Crystal record: Mo2VN3 (Pmn21)

This crystal was derived from Nb2VN3 (Pmn21; itself made from NbN by substitution) by replacing Nb by Mo.

How was it computed?
Structure relaxed by PBE in the program VASP. Relaxed separately: the machine-learned potential PET-OMat-S.

Computing times, on virtual CPUs of a shared server
Method | k-points | One run
PBE (VASP) | 10×4×6 | 4.1 min on 2 CPUs
PET-OMat-S | n/a | under 1 s on 1 CPU
One run is the wall time to compute the 12-atom cell from scratch, at fixed geometry with those k-points, plus any analysis of its bands, orbitals and charges, which differs between methods.

The density of states is a broadened average over interpolated bands, and can be 20% or more from the value at the Fermi level itself.

What does the calculation predict?
Property | PBE | PET-OMat-S
Formation energy (eV/atom) | −0.638 | −0.713
Volume per atom (Å³) | 9.69 | 9.67
Bulk modulus (GPa) | n/a | 358
Density of states within 0.4 eV of E_F (states/eV per atom) | 0.52 | n/a

It has no band gap in PBE, and the states at the Fermi level are mainly Mo d and V d.

What is known of its stability?
At 0 K, PET-OMat-S finds no imaginary vibration in a supercell of 48 atoms.

Where are the atoms?
The crystal is orthorhombic (Pmn21). Its primitive cell in POSCAR format:
Mo2VN3
1.0
-2.8398 0 0
0 8.3368 0
0 0 -4.9137
N V Mo
6 2 4
Direct
0 0.8279 0.6714
0 0.5015 0.6673
0 0.171 0.6618
0.5 0.829 0.1618
0.5 0.4985 0.1673
0.5 0.1721 0.1714
0.5 0.6649 0.8338
0 0.3351 0.3338
0.5 0.3363 0.833
0.5 0.9977 0.8328
0 0.6637 0.333
0 0.0023 0.3328